Relaxed structures: PdNiSi

One point defect at a time was put into PdNiSi: Si vacancy (next to 6 Ni and 3 Pd); Pd-on-Ni antisite. The perfect cell has 27 atoms. Its lattice was held, and the atoms relaxed.

A neutral Pd-on-Ni antisite in PdNiSi (P31m), 27-atom cell, relaxed in PBE:
27
Lattice="6.1511 0 3.5082 -3.0755 5.327 3.5082 -3.0755 -5.327 3.5082" pbc="T T T"
Si 0.015 0.027 1.72
Si 3.081 -1.766 3.548
Pd -0.797 -1.38 3.494
Ni 1.571 0.024 3.511
Ni -0.764 1.372 3.511
Si -3.07 1.785 3.548
Pd 3.666 0.076 5.249
Pd -1.767 3.213 5.249
Pd -1.861 -3.223 5.272
Pd 1.262 -2.115 5.273
Pd -2.463 0.035 5.273
Si 0.032 0.055 5.292
Pd 1.249 2.163 5.28
Ni 2.28 -3.991 6.994
Si -0.008 -3.541 6.984
Si -3.062 -1.777 6.984
Si 2.998 -1.797 7.016
Ni -0.776 -1.344 6.992
Ni -4.597 -0.021 6.994
Ni 1.563 -0.002 7.033
Ni -0.783 1.352 7.033
Si -3.055 1.698 7.016
Ni 2.295 3.976 7.049
Pd 1.204 2.085 8.744
Pd 1.197 -2.158 8.773
Pd -2.468 -0.042 8.773
Si -0.019 -0.032 8.77
